Computed properties of Au2Cu4Cl5Br (P3m1)

The starting structure is that of CuCl (P6_3mc), with 1/6 of the Cl replaced by Br and 1/3 of the Cu replaced by Au in one ordered arrangement.

Structure relaxed by PBE in the program VASP. Relaxed separately: the machine-learned potential PET-MAD-S 1.6.

Computing times, on virtual CPUs of a shared server
Method | k-points | One run
PBE (VASP) | 8×8×1 | 4.9 min on 1 CPU
PET-MAD-S 1.6 | n/a | under 1 s on 1 CPU
One run is the wall time to compute the 12-atom cell from scratch, at fixed geometry with those k-points, plus any analysis of its bands, orbitals and charges, which differs between methods.

A machine-learned potential finds that this structure, once disturbed, distorts and gains at least 92 meV per atom. The formation energy's elemental references include the Br2 molecule.

Property | PBE | PET-MAD-S 1.6
Formation energy (eV/atom) | −0.233 | −0.348
Volume per atom (Å³) | 22.20 | 21.21

It has no band gap in PBE.

At 0 K, PET-MAD-S 1.6 finds it unstable, with imaginary vibration at the zone centre (down to 59i cm⁻¹).

The crystal is trigonal (P3m1). Its primitive cell in fractional coordinates:
a, b, c = 3.843, 3.843, 20.833 Å; α, β, γ = 90°, 90°, 120°
Cl 0 0 0.1873
Cl 0.6667 0.3333 0.0364
Cl 0 0 0.491
Cl 0.6667 0.3333 0.3391
Cl 0.6667 0.3333 0.6428
Cu 0 0 0.2973
Cu 0.6667 0.3333 0.1439
Cu 0 0 0.6013
Cu 0.6667 0.3333 0.4495
Br 0 0 0.8404
Au 0 0 0.9603
Au 0.6667 0.3333 0.7605

Cu has 4 Cl at 2.24 to 2.40 Å.